Relaxed structures: ZnSnO3

Shear strain was applied to ZnSnO3 between [11-20] and [0001]. The strain is the decrease of the right angle between them, in hundredths of a radian. Only the atoms relaxed in the strained cells.

ZnSnO3 (R-3), relaxed in r2SCAN (VASP):
{"group": "R-3", "cell": {"a": 5.31, "c": 14.076}, "sites": [["O", "18f", 0.0073, 0.3059, 0.2518], ["Sn", "6c", 0, 0, 0.3504], ["Zn", "6c", 0, 0, 0.1353]]}

ZnSnO3 (R-3), +0.75% shear strain between [11-20] and [0001], relaxed in r2SCAN (VASP):
{"group": "P-1", "cell": {"a": 5.31, "b": 5.31, "c": 5.588, "alpha": 61.84, "beta": 89.82, "gamma": 60.0}, "sites": [["O", "2i", 0.0528, 0.2063, 0.2449], ["O", "2i", 0.2599, 0.1889, 0.7561], ["O", "2i", 0.449, 0.4966, 0.245], ["Sn", "2i", 0.3503, 0.2993, 0.051], ["Zn", "2i", 0.1341, 0.7306, 0.4059]]}

ZnSnO3 (R-3), +0.75% shear strain between [11-20] and [0001], relaxed in PBEsol (GPAW):
{"group": "P-1", "cell": {"a": 5.302, "b": 5.302, "c": 5.569, "alpha": 61.78, "beta": 89.82, "gamma": 60.0}, "sites": [["O", "2i", 0.0522, 0.2059, 0.2464], ["O", "2i", 0.259, 0.191, 0.7545], ["O", "2i", 0.4502, 0.4959, 0.2466], ["Sn", "2i", 0.3508, 0.2984, 0.0525], ["Zn", "2i", 0.1342, 0.7303, 0.4064]]}

ZnSnO3 (R-3), +1.5% shear strain between [11-20] and [0001], relaxed in r2SCAN (VASP):
{"group": "P-1", "cell": {"a": 5.31, "b": 5.31, "c": 5.572, "alpha": 61.95, "beta": 89.64, "gamma": 60.0}, "sites": [["O", "2i", 0.0515, 0.2075, 0.2452], ["O", "2i", 0.2607, 0.1872, 0.7568], ["O", "2i", 0.4483, 0.4969, 0.2454], ["Sn", "2i", 0.3502, 0.2994, 0.051], ["Zn", "2i", 0.1328, 0.7319, 0.4057]]}

ZnSnO3 (R-3), +1.5% shear strain between [11-20] and [0001], relaxed in PBEsol (GPAW):
{"group": "P-1", "cell": {"a": 5.302, "b": 5.302, "c": 5.552, "alpha": 89.64, "beta": 61.89, "gamma": 60.0}, "sites": [["O", "2i", 0.1893, 0.2598, 0.7552], ["O", "2i", 0.2071, 0.0509, 0.2465], ["O", "2i", 0.4961, 0.4496, 0.247], ["Sn", "2i", 0.2985, 0.3507, 0.0524], ["Zn", "2i", 0.2684, 0.8671, 0.5938]]}

ZnSnO3 (R-3), +2.25% shear strain between [11-20] and [0001], relaxed in r2SCAN (VASP):
{"group": "P-1", "cell": {"a": 5.31, "b": 5.31, "c": 5.555, "alpha": 89.46, "beta": 62.06, "gamma": 60.0}, "sites": [["O", "2i", 0.1854, 0.2616, 0.7575], ["O", "2i", 0.2087, 0.0503, 0.2454], ["O", "2i", 0.4973, 0.4475, 0.2457], ["Sn", "2i", 0.2996, 0.3501, 0.0508], ["Zn", "2i", 0.2667, 0.8685, 0.5947]]}

ZnSnO3 (R-3), +2.25% shear strain between [11-20] and [0001], relaxed in PBEsol (GPAW):
{"group": "P-1", "cell": {"a": 5.302, "b": 5.302, "c": 5.536, "alpha": 62.0, "beta": 89.46, "gamma": 60.0}, "sites": [["O", "2i", 0.0497, 0.2083, 0.2467], ["O", "2i", 0.2607, 0.1875, 0.756], ["O", "2i", 0.4489, 0.4964, 0.2475], ["Sn", "2i", 0.3506, 0.2986, 0.0523], ["Zn", "2i", 0.1316, 0.733, 0.4058]]}
